Relaxed structures: AgLi2CuS2

Hydrostatic pressure was applied to AgLi2CuS2. The atoms and the lattice relaxed at each pressure.

AgLi2CuS2 (P-6m2), at 4 GPa, relaxed in PBEsol (VASP):
{"group": "P-6m2", "cell": {"a": 4.033, "c": 6.149}, "sites": [["Ag", "1f", "2/3", "1/3", 0.5], ["Cu", "1c", "1/3", "2/3", 0], ["Li", "2g", 0, 0, 0.2462], ["S", "1d", "1/3", "2/3", 0.5], ["S", "1e", "2/3", "1/3", 0]]}

AgLi2CuS2 (P-6m2), at 8 GPa, relaxed in PBEsol (VASP):
{"group": "P-6m2", "cell": {"a": 4.011, "c": 5.892}, "sites": [["Ag", "1f", "2/3", "1/3", 0.5], ["Cu", "1c", "1/3", "2/3", 0], ["Li", "2g", 0, 0, 0.2459], ["S", "1d", "1/3", "2/3", 0.5], ["S", "1e", "2/3", "1/3", 0]]}

AgLi2CuS2 (P-6m2), at 12 GPa, relaxed in PBEsol (VASP):
{"group": "P-6m2", "cell": {"a": 3.99, "c": 5.708}, "sites": [["Ag", "1f", "2/3", "1/3", 0.5], ["Cu", "1c", "1/3", "2/3", 0], ["Li", "2g", 0, 0, 0.2455], ["S", "1d", "1/3", "2/3", 0.5], ["S", "1e", "2/3", "1/3", 0]]}
